Relaxed structures: RbH

Biaxial strain was applied to RbH in the (001) plane. Positive strain is tensile. The atoms and the rest of the lattice relaxed, so that the only stress is the imposed one.

RbH (Fm-3m), -0.75% biaxial strain in the (001) plane, relaxed in PBEsol (Quantum ESPRESSO):
{"group": "I4/mmm", "cell": {"a": 4.148, "c": 5.925}, "sites": [["H", "2b", 0, 0, 0.5], ["Rb", "2a", 0, 0, 0]]}

RbH (Fm-3m), +0.75% biaxial strain in the (001) plane, relaxed in PBEsol (Quantum ESPRESSO):
{"group": "I4/mmm", "cell": {"a": 4.211, "c": 5.897}, "sites": [["H", "2b", 0, 0, 0.5], ["Rb", "2a", 0, 0, 0]]}

RbH (Fm-3m), +1.5% biaxial strain in the (001) plane, relaxed in PBEsol (Quantum ESPRESSO):
{"group": "I4/mmm", "cell": {"a": 4.242, "c": 5.884}, "sites": [["H", "2b", 0, 0, 0.5], ["Rb", "2a", 0, 0, 0]]}

RbH (Fm-3m), +1.5% biaxial strain in the (001) plane, other dimensions held, relaxed in PBEsol (Quantum ESPRESSO):
{"group": "I4/mmm", "cell": {"a": 4.242, "c": 5.911}, "sites": [["H", "2b", 0, 0, 0.5], ["Rb", "2a", 0, 0, 0]]}
